Relaxed structures: LaYCu2O4

In LaYCu2O4, every Y atom was replaced by Sc, In or Lu. Each began in the structure of LaYCu2O4, and the atoms and the lattice relaxed within its symmetry.

LaYCu2O4 (P-3m1), relaxed in LDA+U (Quantum ESPRESSO):
{"group": "P-3m1", "cell": {"a": 3.637, "c": 11.234}, "sites": [["Cu", "2d", "1/3", "2/3", 0.2571], ["La", "1a", 0, 0, 0], ["O", "2d", "1/3", "2/3", 0.0974], ["O", "2d", "1/3", "2/3", 0.4167], ["Y", "1b", 0, 0, 0.5]]}

LaYCu2O4 (P-3m1), relaxed in mBEEF (VASP):
{"group": "P-3m1", "cell": {"a": 3.689, "c": 11.434}, "sites": [["Cu", "2d", "1/3", "2/3", 0.2562], ["La", "1a", 0, 0, 0], ["O", "2d", "1/3", "2/3", 0.0964], ["O", "2d", "1/3", "2/3", 0.4158], ["Y", "1b", 0, 0, 0.5]]}

LaYCu2O4 (P-3m1), relaxed in AM05 (SIESTA):
{"group": "P-3m1", "cell": {"a": 3.688, "c": 11.324}, "sites": [["Cu", "2d", "1/3", "2/3", 0.2569], ["La", "1a", 0, 0, 0], ["O", "2d", "1/3", "2/3", 0.0969], ["O", "2d", "1/3", "2/3", 0.4169], ["Y", "1b", 0, 0, 0.5]]}

LaScCu2O4 (P-3m1), relaxed in mBEEF (VASP):
{"group": "P-3m1", "cell": {"a": 3.564, "c": 11.458}, "sites": [["Cu", "2d", "1/3", "2/3", 0.2616], ["La", "1a", 0, 0, 0], ["O", "2d", "1/3", "2/3", 0.1021], ["O", "2d", "1/3", "2/3", 0.4212], ["Sc", "1b", 0, 0, 0.5]]}

LaScCu2O4 (P-3m1), relaxed in AM05 (SIESTA):
{"group": "P-3m1", "cell": {"a": 3.548, "c": 11.356}, "sites": [["Cu", "2d", "1/3", "2/3", 0.2641], ["La", "1a", 0, 0, 0], ["O", "2d", "1/3", "2/3", 0.1041], ["O", "2d", "1/3", "2/3", 0.4236], ["Sc", "1b", 0, 0, 0.5]]}

LaInCu2O4 (P-3m1), relaxed in PBEsol (VASP):
{"group": "P-3m1", "cell": {"a": 3.6, "c": 11.324}, "sites": [["Cu", "2d", "1/3", "2/3", 0.2592], ["In", "1b", 0, 0, 0.5], ["La", "1a", 0, 0, 0], ["O", "2d", "1/3", "2/3", 0.1003], ["O", "2d", "1/3", "2/3", 0.4189]]}

LaInCu2O4 (P-3m1), relaxed in r2SCAN (VASP):
{"group": "P-3m1", "cell": {"a": 3.604, "c": 11.422}, "sites": [["Cu", "2d", "1/3", "2/3", 0.2598], ["In", "1b", 0, 0, 0.5], ["La", "1a", 0, 0, 0], ["O", "2d", "1/3", "2/3", 0.1014], ["O", "2d", "1/3", "2/3", 0.4191]]}

LaInCu2O4 (P-3m1), relaxed in LDA+U (Quantum ESPRESSO):
{"group": "P-3m1", "cell": {"a": 3.556, "c": 11.298}, "sites": [["Cu", "2d", "1/3", "2/3", 0.2602], ["In", "1b", 0, 0, 0.5], ["La", "1a", 0, 0, 0], ["O", "2d", "1/3", "2/3", 0.1015], ["O", "2d", "1/3", "2/3", 0.4201]]}

LaInCu2O4 (P-3m1), relaxed in mBEEF (VASP):
{"group": "P-3m1", "cell": {"a": 3.605, "c": 11.493}, "sites": [["Cu", "2d", "1/3", "2/3", 0.2603], ["In", "1b", 0, 0, 0.5], ["La", "1a", 0, 0, 0], ["O", "2d", "1/3", "2/3", 0.1009], ["O", "2d", "1/3", "2/3", 0.4198]]}

LaInCu2O4 (P-3m1), relaxed in AM05 (SIESTA):
{"group": "P-3m1", "cell": {"a": 3.627, "c": 11.373}, "sites": [["Cu", "2d", "1/3", "2/3", 0.259], ["In", "1b", 0, 0, 0.5], ["La", "1a", 0, 0, 0], ["O", "2d", "1/3", "2/3", 0.0997], ["O", "2d", "1/3", "2/3", 0.4189]]}

LaLuCu2O4 (P-3m1), relaxed in mBEEF (VASP):
{"group": "P-3m1", "cell": {"a": 3.635, "c": 11.454}, "sites": [["Cu", "2d", "1/3", "2/3", 0.2575], ["La", "1a", 0, 0, 0], ["Lu", "1b", 0, 0, 0.5], ["O", "2d", "1/3", "2/3", 0.0982], ["O", "2d", "1/3", "2/3", 0.4172]]}

LaLuCu2O4 (P-3m1), relaxed in AM05 (SIESTA):
{"group": "P-3m1", "cell": {"a": 3.646, "c": 11.343}, "sites": [["Cu", "2d", "1/3", "2/3", 0.2588], ["La", "1a", 0, 0, 0], ["Lu", "1b", 0, 0, 0.5], ["O", "2d", "1/3", "2/3", 0.0989], ["O", "2d", "1/3", "2/3", 0.4186]]}

LaInCu2O4 (P-3m1), held on the lattice of LaYCu2O4, relaxed in HSE06 (VASP):
{"group": "P-3m1", "cell": {"a": 3.68, "c": 11.414}, "sites": [["Cu", "2d", "1/3", "2/3", 0.2593], ["In", "1b", 0, 0, 0.5], ["La", "1a", 0, 0, 0], ["O", "2d", "1/3", "2/3", 0.099], ["O", "2d", "1/3", "2/3", 0.4203]]}

LaInCu2O4 (P-3m1), held on the lattice of LaYCu2O4, relaxed in PBEsol (VASP):
{"group": "P-3m1", "cell": {"a": 3.671, "c": 11.257}, "sites": [["Cu", "2d", "1/3", "2/3", 0.2588], ["In", "1b", 0, 0, 0.5], ["La", "1a", 0, 0, 0], ["O", "2d", "1/3", "2/3", 0.0984], ["O", "2d", "1/3", "2/3", 0.4198]]}

LaInCu2O4 (P-3m1), held on the lattice of LaYCu2O4, relaxed in r2SCAN (VASP):
{"group": "P-3m1", "cell": {"a": 3.691, "c": 11.353}, "sites": [["Cu", "2d", "1/3", "2/3", 0.2596], ["In", "1b", 0, 0, 0.5], ["La", "1a", 0, 0, 0], ["O", "2d", "1/3", "2/3", 0.0994], ["O", "2d", "1/3", "2/3", 0.4203]]}

LaInCu2O4 (P-3m1), held on the lattice of LaYCu2O4, relaxed in mBEEF (VASP):
{"group": "P-3m1", "cell": {"a": 3.689, "c": 11.436}, "sites": [["Cu", "2d", "1/3", "2/3", 0.2587], ["In", "1b", 0, 0, 0.5], ["La", "1a", 0, 0, 0], ["O", "2d", "1/3", "2/3", 0.0981], ["O", "2d", "1/3", "2/3", 0.4199]]}

LaInCu2O4 (P-3m1), held on the lattice of LaYCu2O4, relaxed in AM05 (SIESTA):
{"group": "P-3m1", "cell": {"a": 3.688, "c": 11.324}, "sites": [["Cu", "2d", "1/3", "2/3", 0.2587], ["In", "1b", 0, 0, 0.5], ["La", "1a", 0, 0, 0], ["O", "2d", "1/3", "2/3", 0.0981], ["O", "2d", "1/3", "2/3", 0.4195]]}
